Relaxed structures: HfTi3Si4

The Ti and Hf atoms of HfTi3Si4 were arranged in different patterns on the sites that they share. All patterns used one cell of 16 atoms with 8 of these sites, and the atoms and the lattice relaxed.

HfTi3Si4 (P21/m), P21/m order with 30% unlike pairs, relaxed in r2SCAN (VASP):
{"group": "P2_1/m", "cell": {"a": 5.059, "b": 3.667, "c": 13.226, "beta": 90.45}, "sites": [["Hf", "2e", 0.3732, 0.25, 0.4085], ["Si", "2e", 0.1372, 0.75, 0.525], ["Si", "2e", 0.1437, 0.75, 0.0216], ["Si", "2e", 0.3498, 0.75, 0.7771], ["Si", "2e", 0.3586, 0.75, 0.2631], ["Ti", "2e", 0.124, 0.25, 0.6656], ["Ti", "2e", 0.1306, 0.25, 0.1587], ["Ti", "2e", 0.3702, 0.25, 0.915]]}

HfTi3Si4 (P21/m), P21/m order with 30% unlike pairs, relaxed in PBE (VASP):
{"group": "P2_1/m", "cell": {"a": 5.078, "b": 3.682, "c": 13.28, "beta": 90.46}, "sites": [["Hf", "2e", 0.3729, 0.25, 0.4084], ["Si", "2e", 0.1378, 0.75, 0.5254], ["Si", "2e", 0.145, 0.75, 0.0216], ["Si", "2e", 0.3482, 0.75, 0.7773], ["Si", "2e", 0.3574, 0.75, 0.2628], ["Ti", "2e", 0.1239, 0.25, 0.6657], ["Ti", "2e", 0.131, 0.25, 0.1584], ["Ti", "2e", 0.3698, 0.25, 0.915]]}

HfTi3Si4 (Pmn21), Pmn21 order with 40% unlike pairs, relaxed in r2SCAN (VASP):
{"group": "Pmn2_1", "cell": {"a": 3.667, "b": 13.225, "c": 5.059}, "sites": [["Hf", "2a", 0, 0.7132, 0.8707], ["Si", "2a", 0, 0.1411, 0.3594], ["Si", "2a", 0, 0.4022, 0.1348], ["Si", "2a", 0, 0.645, 0.3566], ["Si", "2a", 0, 0.8985, 0.1527], ["Ti", "2a", 0, 0.2127, 0.875], ["Ti", "2a", 0, 0.4622, 0.6225], ["Ti", "2a", 0, 0.9636, 0.6339]]}

HfTi3Si4 (Pmn21), Pmn21 order with 40% unlike pairs, relaxed in PBE (VASP):
{"group": "Pmn2_1", "cell": {"a": 3.682, "b": 13.281, "c": 5.078}, "sites": [["Hf", "2a", 0, 0.7133, 0.8702], ["Si", "2a", 0, 0.141, 0.3579], ["Si", "2a", 0, 0.4027, 0.1357], ["Si", "2a", 0, 0.645, 0.3559], ["Si", "2a", 0, 0.8986, 0.1543], ["Ti", "2a", 0, 0.2128, 0.8748], ["Ti", "2a", 0, 0.4621, 0.6225], ["Ti", "2a", 0, 0.9639, 0.6343]]}

HfTi3Si4 (P21/m), P21/m order with 40% unlike pairs, relaxed in r2SCAN (VASP):
{"group": "P2_1/m", "cell": {"a": 5.058, "b": 3.667, "c": 13.225, "beta": 90.51}, "sites": [["Hf", "2e", 0.3677, 0.25, 0.1644], ["Si", "2e", 0.135, 0.75, 0.2802], ["Si", "2e", 0.1453, 0.75, 0.7664], ["Si", "2e", 0.3497, 0.75, 0.0181], ["Si", "2e", 0.3583, 0.75, 0.5221], ["Ti", "2e", 0.1253, 0.25, 0.4157], ["Ti", "2e", 0.129, 0.25, 0.9085], ["Ti", "2e", 0.3756, 0.25, 0.6593]]}

HfTi3Si4 (P21/m), P21/m order with 40% unlike pairs, relaxed in PBE (VASP):
{"group": "P2_1/m", "cell": {"a": 5.077, "b": 3.682, "c": 13.28, "beta": 90.53}, "sites": [["Hf", "2e", 0.3673, 0.25, 0.1644], ["Si", "2e", 0.1362, 0.75, 0.2808], ["Si", "2e", 0.146, 0.75, 0.7662], ["Si", "2e", 0.3479, 0.75, 0.0179], ["Si", "2e", 0.3573, 0.75, 0.5223], ["Ti", "2e", 0.1254, 0.25, 0.4159], ["Ti", "2e", 0.1292, 0.25, 0.9081], ["Ti", "2e", 0.3753, 0.25, 0.6592]]}

HfTi3Si4 (Pmn21), Pmn21 order with 20% unlike pairs, relaxed in r2SCAN (VASP):
{"group": "Pmn2_1", "cell": {"a": 3.668, "b": 13.189, "c": 5.06}, "sites": [["Hf", "2a", 0, 0.9627, 0.8736], ["Si", "2a", 0, 0.1566, 0.1428], ["Si", "2a", 0, 0.3998, 0.3584], ["Si", "2a", 0, 0.644, 0.1437], ["Si", "2a", 0, 0.887, 0.3578], ["Ti", "2a", 0, 0.2183, 0.6279], ["Ti", "2a", 0, 0.4626, 0.873], ["Ti", "2a", 0, 0.707, 0.6284]]}

HfTi3Si4 (Pmn21), Pmn21 order with 20% unlike pairs, relaxed in PBE (VASP):
{"group": "Pmn2_1", "cell": {"a": 3.684, "b": 13.242, "c": 5.078}, "sites": [["Hf", "2a", 0, 0.9628, 0.8733], ["Si", "2a", 0, 0.1572, 0.1442], ["Si", "2a", 0, 0.4001, 0.357], ["Si", "2a", 0, 0.644, 0.1448], ["Si", "2a", 0, 0.8867, 0.357], ["Ti", "2a", 0, 0.2186, 0.6282], ["Ti", "2a", 0, 0.4627, 0.8725], ["Ti", "2a", 0, 0.7068, 0.6285]]}
